Relaxed structures: SiO2

A uniaxial stress strained SiO2 along [0001]. Positive strain is tensile. The atoms and the rest of the lattice relaxed, so that the only stress is the imposed one.

SiO2 (P3121), relaxed in PBEsol+D3 (SIESTA):
{"group": "P3_121", "cell": {"a": 4.768, "c": 5.32}, "sites": [["O", "6c", 0.1064, 0.706, 0.4303], ["Si", "3a", 0, 0.454, "2/3"]]}

SiO2 (P3121), +1.2% uniaxial strain along [0001], relaxed in PBEsol (VASP):
{"group": "P3_121", "cell": {"a": 4.954, "c": 5.519}, "sites": [["O", "6c", 0.1505, 0.7371, 0.4565], ["Si", "3a", 0, 0.4728, "2/3"]]}

SiO2 (P3121), +1.2% uniaxial strain along [0001], relaxed in PBEsol+D3 (SIESTA):
{"group": "P3_121", "cell": {"a": 4.753, "c": 5.384}, "sites": [["O", "6c", 0.1069, 0.7064, 0.4319], ["Si", "3a", 0, 0.4549, "2/3"]]}

SiO2 (P3121), +2.4% uniaxial strain along [0001], relaxed in PBEsol (VASP) (doubtful):
{"group": "P3_121", "cell": {"a": 4.955, "c": 5.584}, "sites": [["O", "6c", 0.1555, 0.7416, 0.4607], ["Si", "3a", 0, 0.4754, "2/3"]]}

SiO2 (P3121), +2.4% uniaxial strain along [0001], relaxed in PBEsol+D3 (SIESTA):
{"group": "P3_121", "cell": {"a": 4.737, "c": 5.447}, "sites": [["O", "6c", 0.1074, 0.707, 0.4336], ["Si", "3a", 0, 0.4559, "2/3"]]}

SiO2 (P3121), +3.6% uniaxial strain along [0001], relaxed in PBEsol (VASP) (doubtful):
{"group": "P3_121", "cell": {"a": 4.953, "c": 5.65}, "sites": [["O", "6c", 0.1604, 0.746, 0.4648], ["Si", "3a", 0, 0.478, "2/3"]]}

SiO2 (P3121), +3.6% uniaxial strain along [0001], relaxed in PBEsol+D3 (SIESTA):
{"group": "P3_121", "cell": {"a": 4.725, "c": 5.511}, "sites": [["O", "6c", 0.1084, 0.7079, 0.4354], ["Si", "3a", 0, 0.4571, "2/3"]]}

SiO2 (P3121), +3.6% uniaxial strain along [0001], other dimensions held, relaxed in PBEsol (VASP):
{"group": "P3_121", "cell": {"a": 4.959, "c": 5.65}, "sites": [["O", "6c", 0.1614, 0.7469, 0.4654], ["Si", "3a", 0, 0.4784, "2/3"]]}

SiO2 (P3121), +3.6% uniaxial strain along [0001], other dimensions held, relaxed in PBEsol+D3 (SIESTA):
{"group": "P3_121", "cell": {"a": 4.769, "c": 5.511}, "sites": [["O", "6c", 0.1144, 0.7118, 0.4375], ["Si", "3a", 0, 0.4594, "2/3"]]}
